Crystal record: Sr2Ca2Cr3O10 (I4/mmm)

The starting structure is that of Sr4Ti3O10 (I4/mmm), with Ti replaced by Cr, and the Sr on one of its sites replaced by Ca.

VASP relaxed the atoms and the lattice in PBE+U, with PBE PAW potentials (O, Ca_pv, Cr_pv, Sr_sv), a 520 eV cutoff, Gaussian smearing of 0.05 eV, U = 3.7 eV on Cr d and 6×6×6 k-points along the computed cell's own vectors. The spins are collinear and spin–orbit coupling is left out, so no moment has an orbital part. An atom's moment is the part within a sphere round it, so the atoms' moments needn't add up to the cell's. In a test, such moments on V to Ni lay typically 0.2 to 0.4 μB from measured ordered moments. In a test, a search of spin orders like the one below ended with antiparallel spins for three in four known antiferromagnets, and with parallel ones for seven in eight ferromagnets.

Computing times, on virtual CPUs of a shared Intel Xeon server
Method | k-points | Work | Runs | Total CPU time
PBE+U (VASP) | 6×6×6 | 1 cell of 17 atoms, relaxed | 16 | 42 h
A total includes any relaxation, mostly from another method's geometry, and further runs for band edges, spin states, other properties or references, whose cells and meshes can differ.

The PBE+U formation energy is against the pure elements, each relaxed by the same method but with no U on Cr. It includes the fitted corrections of Wang et al. (2021) that the Materials Project uses: −0.687 eV for each O and −1.999 eV for each Cr. In a test on known compounds, such values lay typically 0.05 eV per atom from measured enthalpies, and over 0.18 in one case of ten. It doesn't show whether the crystal is stable against other compounds.

The crystal is tetragonal (I4/mmm). Its 17-atom cell in fractional coordinates:
a, b, c = 3.885, 3.885, 13.722 Å; α, β, γ = 98.14°, 81.86°, 90°
O 0.646 0.8563 0.7134
O 0.7885 0.2138 0.4283
O 0.2161 0.7862 0.5732
O 0.0023 0.5 0.0008
O 0.5023 0 0.0008
O 0.0737 0.9286 0.858
O 0.9309 0.0714 0.1435
O 0.146 0.3563 0.7134
O 0.8586 0.6437 0.2881
O 0.3586 0.1437 0.2881
Ca 0.3008 0.7015 0.4038
Ca 0.7038 0.2985 0.5978
Cr 0.0023 0 0.0008
Cr 0.8578 0.1445 0.2898
Cr 0.1468 0.8555 0.7117
Sr 0.5722 0.4302 0.861
Sr 0.4324 0.5699 0.1405

Spin moments in μB, in the same order of atoms:
PBE+U: 0.00 −0.05 −0.05 0.00 0.00 −0.07 −0.07 0.00 0.00 0.00 0.00 0.00 2.05 2.03 2.03 0.00 0.00

Net spin moment of the 17-atom cell: PBE+U gives 6.00 μB
Formation energy: PBE+U gives −2.680 eV/atom
Volume: PBE+U gives 11.93 Å³ per atom

In PBE+U the state given has parallel spins, and a gap at the computed k-points. Its spins started with sizes of 4 μB on Cr. The crystal was first relaxed from a start with parallel spins, and two other patterns of signs were then tried at that geometry. The first state was taken further. The nearest other had antiparallel spins that don't cancel, with a net moment of 1.68 μB for this cell, and lay 38 meV per atom of Cr above it. An order that wasn't tried may lie lower. While the symmetry was kept, the lowest of these states had partly filled d levels and no gap. So it was relaxed again with no symmetry, which lets the d orbitals fill otherwise. That lowered it by 30 meV per atom, and gave the structure and values here. The orders weren't compared again. Any distortions of under 0.02 Å were then averaged out.